Relaxed structures: Ni3Ge2

Films of Ni3Ge2 were cut with (0001) or (10-11) faces. Each has the bulk's composition, and bare surfaces. The in-plane lattice was held at the bulk's, and all atoms relaxed.

Ni3Ge2 (R-3m), relaxed in PBEsol:
{"group": "R-3m", "cell": {"a": 4.927, "c": 18.31}, "sites": [["Ge", "6c", 0, 0, 0.1192], ["Ge", "6c", 0, 0, 0.3311], ["Ni", "18h", 0.0049, 0.5025, 0.105]]}

Ni3Ge2 (R-3m), relaxed in r2SCAN+rVV10:
{"group": "R-3m", "cell": {"a": 4.922, "c": 18.33}, "sites": [["Ge", "6c", 0, 0, 0.1199], ["Ge", "6c", 0, 0, 0.3311], ["Ni", "18h", 0.0048, 0.5024, 0.1047]]}

The (0001) surface of Ni3Ge2 (R-3m), 12.2 Å film, relaxed in r2SCAN:
20
Lattice="4.9366 0 0 -2.4683 4.2752 0 0 0 23.4712" pbc="T T F"
Ge 0 2.85 6.423
Ni 1.24 0.716 6.815
Ni 3.697 0.716 6.815
Ni 2.468 2.844 6.815
Ge 0 0 8.655
Ge 2.468 1.425 8.697
Ni 1.218 0.703 10.593
Ni 3.718 0.703 10.593
Ni 2.468 2.868 10.593
Ge 0 2.85 10.875
Ge 2.468 1.425 12.596
Ni 0 1.407 12.878
Ni -1.25 3.572 12.878
Ni 1.25 3.572 12.878
Ge 0 0 14.816
Ge 0 2.85 14.775
Ni 0 1.431 16.656
Ni -1.229 3.56 16.656
Ni 1.229 3.56 16.656
Ge 2.468 1.425 17.048

The (0001) surface of Ni3Ge2 (R-3m), 12.2 Å film, relaxed in PBEsol:
20
Lattice="4.9274 0 0 -2.4637 4.2672 0 0 0 23.4712" pbc="T T F"
Ge 0 2.845 6.477
Ni 1.237 0.714 6.832
Ni 3.69 0.714 6.832
Ni 2.464 2.839 6.832
Ge 0 0 8.674
Ge 2.464 1.422 8.713
Ni 1.216 0.702 10.609
Ni 3.711 0.702 10.609
Ni 2.464 2.863 10.609
Ge 0 2.845 10.856
Ge 2.464 1.422 12.615
Ni 0 1.404 12.862
Ni -1.247 3.565 12.862
Ni 1.247 3.565 12.862
Ge 0 0 14.797
Ge 0 2.845 14.758
Ni 0 1.428 16.639
Ni -1.227 3.553 16.639
Ni 1.227 3.553 16.639
Ge 2.464 1.422 16.995

The (0001) surface of Ni3Ge2 (R-3m), 12.2 Å film, relaxed in r2SCAN+rVV10:
20
Lattice="4.9216 0 0 -2.4608 4.2622 0 0 0 23.4712" pbc="T T F"
Ge 0 2.841 6.442
Ni 1.236 0.713 6.828
Ni 3.686 0.713 6.828
Ni 2.461 2.835 6.828
Ge 0 0 8.667
Ge 2.461 1.421 8.708
Ni 1.215 0.701 10.601
Ni 3.707 0.701 10.601
Ni 2.461 2.859 10.601
Ge 0 2.841 10.869
Ge 2.461 1.421 12.602
Ni 0 1.403 12.87
Ni -1.246 3.561 12.87
Ni 1.246 3.561 12.87
Ge 0 0 14.804
Ge 0 2.841 14.763
Ni 0 1.427 16.643
Ni -1.225 3.549 16.643
Ni 1.225 3.549 16.643
Ge 2.461 1.421 17.029

The (10-11) surface of Ni3Ge2 (R-3m), 8.3 Å film, relaxed in r2SCAN:
20
Lattice="4.9366 0 0 -2.4683 6.3005 0 0 0 20.3987" pbc="T T F"
Ni 2.468 2.002 6.647
Ge 0 2.249 6.58
Ge 0 5.979 7.293
Ni -1.226 3.975 7.71
Ni 1.226 3.975 7.71
Ni 1.259 1.412 8.587
Ni 3.678 1.412 8.587
Ge 2.468 5.71 8.736
Ge 0 3.22 9.687
Ni 2.468 3.496 9.757
Ni 0 0.857 10.641
Ge 2.468 1.133 10.711
Ge 2.468 4.944 11.662
Ni 1.21 2.941 11.812
Ni 3.727 2.941 11.812
Ni 1.242 0.378 12.689
Ni 3.694 0.378 12.689
Ge 0 4.675 13.105
Ge 2.468 2.104 13.819
Ni 0 2.351 13.752

The (10-11) surface of Ni3Ge2 (R-3m), 8.3 Å film, relaxed in PBEsol:
20
Lattice="4.9274 0 0 -2.4637 6.2668 0 0 0 20.3987" pbc="T T F"
Ge 0 2.22 6.587
Ni 2.464 2.004 6.653
Ge 0 5.954 7.298
Ni -1.227 3.953 7.706
Ni 1.227 3.953 7.706
Ni 1.256 1.414 8.597
Ni 3.672 1.414 8.597
Ge 2.464 5.677 8.745
Ge 0 3.232 9.691
Ni 2.464 3.469 9.754
Ni 0 0.861 10.645
Ge 2.464 1.098 10.708
Ge 2.464 4.92 11.654
Ni 1.208 2.916 11.802
Ni 3.719 2.916 11.802
Ni 1.237 0.377 12.693
Ni 3.69 0.377 12.693
Ge 0 4.642 13.101
Ni 0 2.326 13.745
Ge 2.464 2.11 13.811

The (10-11) surface of Ni3Ge2 (R-3m), 8.3 Å film, relaxed in r2SCAN+rVV10:
20
Lattice="4.9216 0 0 -2.4608 6.2736 0 0 0 20.3987" pbc="T T F"
Ni 2.461 1.993 6.647
Ge 0 2.232 6.579
Ge 0 5.953 7.293
Ni -1.224 3.954 7.714
Ni 1.224 3.954 7.714
Ni 1.255 1.412 8.59
Ni 3.667 1.412 8.59
Ge 2.461 5.685 8.739
Ge 0 3.217 9.692
Ni 2.461 3.479 9.76
Ni 0 0.855 10.639
Ge 2.461 1.118 10.706
Ge 2.461 4.923 11.659
Ni 1.206 2.923 11.808
Ni 3.716 2.923 11.808
Ni 1.237 0.38 12.685
Ni 3.684 0.38 12.685
Ge 0 4.655 13.105
Ge 2.461 2.102 13.82
Ni 0 2.342 13.752
